Relaxed structures: LiAg2In

A uniaxial stress strained LiAg2In along [111]. Positive strain is tensile. The atoms and the rest of the lattice relaxed, so that the only stress is the imposed one.

LiAg2In (Fm-3m), -1% uniaxial strain along [111], relaxed in r2SCAN (VASP):
{"group": "R-3m", "cell": {"a": 4.657, "c": 11.267}, "sites": [["Ag", "6c", 0, 0, 0.251], ["In", "3a", 0, 0, 0], ["Li", "3b", 0, 0, 0.5]]}

LiAg2In (Fm-3m), -1% uniaxial strain along [111], relaxed in PBE (ABINIT):
{"group": "R-3m", "cell": {"a": 4.712, "c": 11.404}, "sites": [["Ag", "6c", 0, 0, 0.251], ["In", "3a", 0, 0, 0], ["Li", "3b", 0, 0, 0.5]]}

LiAg2In (Fm-3m), +1% uniaxial strain along [111], relaxed in r2SCAN (VASP):
{"group": "R-3m", "cell": {"a": 4.636, "c": 11.494}, "sites": [["Ag", "6c", 0, 0, 0.2489], ["In", "3a", 0, 0, 0], ["Li", "3b", 0, 0, 0.5]]}

LiAg2In (Fm-3m), +1% uniaxial strain along [111], relaxed in PBE (ABINIT):
{"group": "R-3m", "cell": {"a": 4.692, "c": 11.634}, "sites": [["Ag", "6c", 0, 0, 0.2489], ["In", "3a", 0, 0, 0], ["Li", "3b", 0, 0, 0.5]]}

LiAg2In (Fm-3m), +2% uniaxial strain along [111], relaxed in r2SCAN (VASP):
{"group": "R-3m", "cell": {"a": 4.628, "c": 11.608}, "sites": [["Ag", "6c", 0, 0, 0.2479], ["In", "3a", 0, 0, 0], ["Li", "3b", 0, 0, 0.5]]}

LiAg2In (Fm-3m), +2% uniaxial strain along [111], relaxed in PBE (ABINIT):
{"group": "R-3m", "cell": {"a": 4.682, "c": 11.749}, "sites": [["Ag", "6c", 0, 0, 0.2478], ["In", "3a", 0, 0, 0], ["Li", "3b", 0, 0, 0.5]]}

LiAg2In (Fm-3m), +2% uniaxial strain along [111], other dimensions held, relaxed in r2SCAN (VASP):
{"group": "R-3m", "cell": {"a": 4.646, "c": 11.608}, "sites": [["Ag", "6c", 0, 0, 0.2482], ["In", "3a", 0, 0, 0], ["Li", "3b", 0, 0, 0.5]]}

LiAg2In (Fm-3m), +2% uniaxial strain along [111], other dimensions held, relaxed in PBE (ABINIT):
{"group": "R-3m", "cell": {"a": 4.703, "c": 11.749}, "sites": [["Ag", "6c", 0, 0, 0.2482], ["In", "3a", 0, 0, 0], ["Li", "3b", 0, 0, 0.5]]}
